Relaxed structures: Sr

The crystal structure of Sr was changed from fcc to bcc, C2/m or hcp. The composition was held, and the atoms and the lattice relaxed within each structure's symmetry.

Sr (Fm-3m), relaxed in AM05 (VASP):
{"group": "Fm-3m", "cell": {"a": 5.974}, "sites": [["Sr", "4a", 0, 0, 0]]}

Sr (Fm-3m), relaxed in rev-vdW-DF2 (CP2K):
{"group": "Fm-3m", "cell": {"a": 6.015}, "sites": [["Sr", "4a", 0, 0, 0]]}

Sr (Im-3m), relaxed in rev-vdW-DF2 (CP2K):
{"group": "Im-3m", "cell": {"a": 4.799}, "sites": [["Sr", "2a", 0, 0, 0]]}

Sr (C2/m), relaxed in PBEsol (GPAW):
{"group": "C2/m", "cell": {"a": 7.251, "b": 4.191, "c": 10.567, "beta": 103.39}, "sites": [["Sr", "2c", 0, 0, 0.5], ["Sr", "4i", 0.223, 0, 0.1671]]}

Sr (C2/m), relaxed in r2SCAN (VASP):
{"group": "C2/m", "cell": {"a": 7.465, "b": 4.312, "c": 10.928, "beta": 103.74}, "sites": [["Sr", "2c", 0, 0, 0.5], ["Sr", "4i", 0.2238, 0, 0.1673]]}

Sr (C2/m), relaxed in rev-vdW-DF2 (CP2K):
{"group": "C2/m", "cell": {"a": 7.395, "b": 4.269, "c": 10.772, "beta": 103.49}, "sites": [["Sr", "2c", 0, 0, 0.5], ["Sr", "4i", 0.2222, 0, 0.1673]]}

Sr (P63/mmc), relaxed in AM05 (VASP):
{"group": "P6_3/mmc", "cell": {"a": 4.211, "c": 7.011}, "sites": [["Sr", "2c", "1/3", "2/3", 0.25]]}
